Relaxed structures: MnFePd3Ni3

In MnFePd3Ni3, every Ni atom was replaced by Co or Pt. Each began in the structure of MnFePd3Ni3, and the atoms and the lattice relaxed within its symmetry.

MnFePd3Pt3 (P2/m), held on the lattice of MnFePd3Ni3, spin-polarized, relaxed in PBEsol (VASP):
{"group": "P2/m", "cell": {"a": 5.187, "b": 3.707, "c": 5.205, "beta": 90.49}, "sites": [["Fe", "1g", 0.5, 0, 0.5], ["Mn", "1a", 0, 0, 0], ["Pd", "1d", 0.5, 0, 0], ["Pd", "2n", 0.2514, 0.5, 0.2493], ["Pt", "1c", 0, 0, 0.5], ["Pt", "2n", 0.2525, 0.5, 0.7487]]}
